Relaxed structures: Hf5RuRh4

Films of Hf5RuRh4 with (110) faces were cut to different thicknesses. Each has the bulk's composition, and bare surfaces. The in-plane lattice was held at the bulk's, and all atoms relaxed.

Hf5RuRh4 (P4/mmm), relaxed in PBEsol:
{"group": "P4/mmm", "cell": {"a": 3.278, "c": 15.632}, "sites": [["Hf", "1a", 0, 0, 0], ["Hf", "2g", 0, 0, 0.1992], ["Hf", "2g", 0, 0, 0.3994], ["Rh", "2h", 0.5, 0.5, 0.0998], ["Rh", "2h", 0.5, 0.5, 0.2988], ["Ru", "1d", 0.5, 0.5, 0.5]]}

The (110) surface of Hf5RuRh4 (P4/mmm), 4.6 Å film, relaxed in r2SCAN:
20
Lattice="15.7288 0 0 0 4.6649 0 0 0 15.3181" pbc="T T F"
Hf 0 2.332 6.489
Hf 3.157 2.332 6.496
Hf 6.332 2.332 6.52
Hf 9.396 2.332 6.52
Hf 12.572 2.332 6.496
Rh 1.566 0 6.722
Rh 4.686 0 6.712
Ru 7.864 0 6.693
Rh 11.043 0 6.712
Rh 14.163 0 6.722
Rh 1.566 2.332 8.596
Rh 4.686 2.332 8.606
Ru 7.864 2.332 8.625
Rh 11.043 2.332 8.606
Rh 14.163 2.332 8.596
Hf 0 0 8.829
Hf 3.157 0 8.822
Hf 6.332 0 8.799
Hf 9.396 0 8.799
Hf 12.572 0 8.822

The (110) surface of Hf5RuRh4 (P4/mmm), 4.6 Å film, relaxed in PBEsol:
20
Lattice="15.6323 0 0 0 4.6363 0 0 0 15.3181" pbc="T T F"
Hf 0 2.318 6.491
Hf 3.139 2.318 6.496
Hf 6.292 2.318 6.522
Hf 9.341 2.318 6.522
Hf 12.494 2.318 6.496
Rh 1.555 0 6.727
Rh 4.655 0 6.718
Ru 7.816 0 6.703
Rh 10.977 0 6.718
Rh 14.077 0 6.727
Rh 1.555 2.318 8.591
Rh 4.655 2.318 8.6
Ru 7.816 2.318 8.615
Rh 10.977 2.318 8.6
Rh 14.077 2.318 8.591
Hf 0 0 8.827
Hf 3.139 0 8.822
Hf 6.292 0 8.796
Hf 9.341 0 8.796
Hf 12.494 0 8.822

The (110) surface of Hf5RuRh4 (P4/mmm), 7.0 Å film, relaxed in r2SCAN:
30
Lattice="15.7288 0 0 0 4.6649 0 0 0 17.6362" pbc="T T F"
Hf 0 2.332 6.454
Hf 3.152 2.332 6.459
Hf 6.324 2.332 6.489
Hf 9.405 2.332 6.489
Hf 12.577 2.332 6.459
Rh 1.568 0 6.692
Rh 4.692 0 6.684
Ru 7.864 0 6.69
Rh 11.037 0 6.684
Rh 14.161 0 6.692
Hf 0 0 8.818
Hf 3.153 0 8.818
Hf 6.312 0 8.818
Hf 9.416 0 8.818
Hf 12.576 0 8.818
Rh 1.557 2.332 8.818
Rh 4.664 2.332 8.818
Ru 7.864 2.332 8.818
Rh 11.064 2.332 8.818
Rh 14.171 2.332 8.818
Rh 1.568 0 10.945
Ru 7.864 0 10.946
Rh 14.161 0 10.945
Rh 4.692 0 10.952
Rh 11.037 0 10.952
Hf 6.324 2.332 11.147
Hf 9.405 2.332 11.147
Hf 0 2.332 11.182
Hf 3.152 2.332 11.177
Hf 12.577 2.332 11.177

The (110) surface of Hf5RuRh4 (P4/mmm), 7.0 Å film, relaxed in PBEsol:
30
Lattice="15.6323 0 0 0 4.6363 0 0 0 17.6362" pbc="T T F"
Hf 0 2.318 6.471
Hf 3.132 2.318 6.475
Hf 6.285 2.318 6.508
Hf 9.347 2.318 6.508
Hf 12.5 2.318 6.475
Rh 1.559 0 6.698
Rh 4.663 0 6.69
Ru 7.816 0 6.7
Rh 10.969 0 6.69
Rh 14.074 0 6.698
Hf 0 0 8.818
Hf 3.134 0 8.818
Hf 6.272 0 8.818
Hf 9.36 0 8.818
Hf 12.498 0 8.818
Rh 1.549 2.318 8.818
Rh 4.639 2.318 8.818
Ru 7.816 2.318 8.818
Rh 10.994 2.318 8.818
Rh 14.083 2.318 8.818
Rh 1.559 0 10.938
Rh 4.663 0 10.946
Ru 7.816 0 10.936
Rh 10.969 0 10.946
Rh 14.074 0 10.938
Hf 6.285 2.318 11.128
Hf 9.347 2.318 11.128
Hf 0 2.318 11.165
Hf 3.132 2.318 11.161
Hf 12.5 2.318 11.161

The (110) surface of Hf5RuRh4 (P4/mmm), 9.3 Å film, relaxed in r2SCAN:
40
Lattice="15.7288 0 0 0 4.6649 0 0 0 19.9543" pbc="T T F"
Hf 0 2.332 6.439
Hf 3.159 2.332 6.451
Hf 6.342 2.332 6.473
Hf 9.387 2.332 6.473
Hf 12.569 2.332 6.451
Rh 1.565 0 6.702
Rh 4.679 0 6.702
Ru 7.864 0 6.72
Rh 11.049 0 6.702
Rh 14.164 0 6.702
Hf 0 0 8.799
Hf 3.155 0 8.802
Hf 6.314 0 8.802
Hf 9.415 0 8.802
Hf 12.574 0 8.802
Rh 1.565 2.332 8.773
Rh 4.682 2.332 8.787
Ru 7.864 2.332 8.811
Rh 11.046 2.332 8.787
Rh 14.164 2.332 8.773
Ru 7.864 0 11.143
Rh 1.565 0 11.181
Rh 4.682 0 11.167
Rh 11.046 0 11.167
Rh 14.164 0 11.181
Hf 0 2.332 11.155
Hf 3.155 2.332 11.152
Hf 6.314 2.332 11.153
Hf 9.415 2.332 11.153
Hf 12.574 2.332 11.152
Ru 7.864 2.332 13.235
Rh 1.565 2.332 13.252
Rh 4.679 2.332 13.252
Rh 11.049 2.332 13.252
Rh 14.164 2.332 13.252
Hf 0 0 13.515
Hf 3.159 0 13.504
Hf 6.342 0 13.482
Hf 9.387 0 13.482
Hf 12.569 0 13.504

The (110) surface of Hf5RuRh4 (P4/mmm), 9.3 Å film, relaxed in PBEsol:
40
Lattice="15.6323 0 0 0 4.6363 0 0 0 19.9543" pbc="T T F"
Hf 0 2.318 6.463
Hf 3.139 2.318 6.47
Hf 6.299 2.318 6.498
Hf 9.333 2.318 6.498
Hf 12.493 2.318 6.47
Rh 1.556 0 6.714
Rh 4.653 0 6.714
Ru 7.816 0 6.734
Rh 10.98 0 6.714
Rh 14.076 0 6.714
Hf 0 0 8.812
Hf 3.133 0 8.814
Hf 6.273 0 8.812
Hf 9.359 0 8.812
Hf 12.499 0 8.814
Rh 1.556 2.318 8.772
Rh 4.655 2.318 8.791
Ru 7.816 2.318 8.817
Rh 10.977 2.318 8.791
Rh 14.076 2.318 8.772
Ru 7.816 0 11.137
Hf 0 2.318 11.143
Hf 3.133 2.318 11.141
Hf 6.273 2.318 11.142
Hf 9.359 2.318 11.142
Hf 12.499 2.318 11.141
Rh 1.556 0 11.183
Rh 4.655 0 11.163
Rh 10.977 0 11.163
Rh 14.076 0 11.183
Rh 1.556 2.318 13.241
Rh 4.653 2.318 13.24
Ru 7.816 2.318 13.22
Rh 10.98 2.318 13.24
Rh 14.076 2.318 13.241
Hf 0 0 13.492
Hf 3.139 0 13.484
Hf 6.299 0 13.456
Hf 9.333 0 13.456
Hf 12.493 0 13.484
